Relaxed structures: MgZn2O3

Biaxial strain was applied to MgZn2O3 in the (100) plane. Positive strain is tensile. Indices refer to the conventional cell of the ordered crystal (I-4m2). On the cubic axes of the simpler crystal in which Mg and Zn aren't told apart, (100) is of the type {110}. The atoms and the rest of the lattice relaxed, so that the only stress is the imposed one.

MgZn2O3 (I-4m2), relaxed in LDA (CP2K):
{"group": "I-4m2", "cell": {"a": 3.223, "c": 13.383}, "sites": [["Mg", "2b", 0, 0, 0.5], ["O", "2c", 0, 0.5, 0.25], ["O", "4f", 0, 0.5, 0.5835], ["Zn", "4e", 0, 0, 0.167]]}

MgZn2O3 (I-4m2), -1% biaxial strain in the (100) plane, relaxed in PBEsol (VASP):
{"group": "Imm2", "cell": {"a": 3.21, "b": 3.273, "c": 13.389}, "sites": [["Mg", "2a", 0, 0, 0.4994], ["O", "2b", 0, 0.5, 0.0831], ["O", "2b", 0, 0.5, 0.4185], ["O", "2b", 0, 0.5, 0.7508], ["Zn", "2a", 0, 0, 0.1655], ["Zn", "2a", 0, 0, 0.8329]]}

MgZn2O3 (I-4m2), -1% biaxial strain in the (100) plane, relaxed in LDA (CP2K):
{"group": "Imm2", "cell": {"a": 3.191, "b": 3.254, "c": 13.252}, "sites": [["Mg", "2a", 0, 0, 0.4995], ["O", "2b", 0, 0.5, 0.0842], ["O", "2b", 0, 0.5, 0.4174], ["O", "2b", 0, 0.5, 0.7507], ["Zn", "2a", 0, 0, 0.166], ["Zn", "2a", 0, 0, 0.8322]]}

MgZn2O3 (I-4m2), +1% biaxial strain in the (100) plane, relaxed in PBEsol (VASP):
{"group": "Imm2", "cell": {"a": 3.213, "b": 3.274, "c": 13.66}, "sites": [["Mg", "2b", 0, 0.5, 0.4994], ["O", "2a", 0, 0, 0.0831], ["O", "2a", 0, 0, 0.4183], ["O", "2a", 0, 0, 0.7507], ["Zn", "2b", 0, 0.5, 0.1657], ["Zn", "2b", 0, 0.5, 0.8328]]}

MgZn2O3 (I-4m2), +1% biaxial strain in the (100) plane, relaxed in LDA (CP2K):
{"group": "Imm2", "cell": {"a": 3.194, "b": 3.255, "c": 13.52}, "sites": [["Mg", "2a", 0, 0, 0.4996], ["O", "2b", 0, 0.5, 0.0843], ["O", "2b", 0, 0.5, 0.4171], ["O", "2b", 0, 0.5, 0.7506], ["Zn", "2a", 0, 0, 0.1662], ["Zn", "2a", 0, 0, 0.8321]]}

MgZn2O3 (I-4m2), +2% biaxial strain in the (100) plane, relaxed in PBEsol (VASP):
{"group": "Imm2", "cell": {"a": 3.186, "b": 3.307, "c": 13.795}, "sites": [["Mg", "2a", 0, 0, 0.4989], ["O", "2b", 0, 0.5, 0.0837], ["O", "2b", 0, 0.5, 0.4188], ["O", "2b", 0, 0.5, 0.7513], ["Zn", "2a", 0, 0, 0.1651], ["Zn", "2a", 0, 0, 0.8321]]}

MgZn2O3 (I-4m2), +2% biaxial strain in the (100) plane, relaxed in LDA (CP2K):
{"group": "Imm2", "cell": {"a": 3.165, "b": 3.287, "c": 13.653}, "sites": [["Mg", "2a", 0, 0, 0.499], ["O", "2b", 0, 0.5, 0.085], ["O", "2b", 0, 0.5, 0.4177], ["O", "2b", 0, 0.5, 0.7514], ["Zn", "2a", 0, 0, 0.1656], ["Zn", "2a", 0, 0, 0.8314]]}

MgZn2O3 (I-4m2), +2% biaxial strain in the (100) plane, other dimensions held, relaxed in PBEsol (VASP):
{"group": "Imm2", "cell": {"a": 3.242, "b": 3.307, "c": 13.795}, "sites": [["Mg", "2b", 0, 0.5, 0.4995], ["O", "2a", 0, 0, 0.0832], ["O", "2a", 0, 0, 0.4181], ["O", "2a", 0, 0, 0.7507], ["Zn", "2b", 0, 0.5, 0.1658], ["Zn", "2b", 0, 0.5, 0.8327]]}

MgZn2O3 (I-4m2), +2% biaxial strain in the (100) plane, other dimensions held, relaxed in LDA (CP2K):
{"group": "Imm2", "cell": {"a": 3.223, "b": 3.287, "c": 13.653}, "sites": [["Mg", "2a", 0, 0, 0.4996], ["O", "2b", 0, 0.5, 0.0845], ["O", "2b", 0, 0.5, 0.4168], ["O", "2b", 0, 0.5, 0.7506], ["Zn", "2a", 0, 0, 0.1664], ["Zn", "2a", 0, 0, 0.832]]}
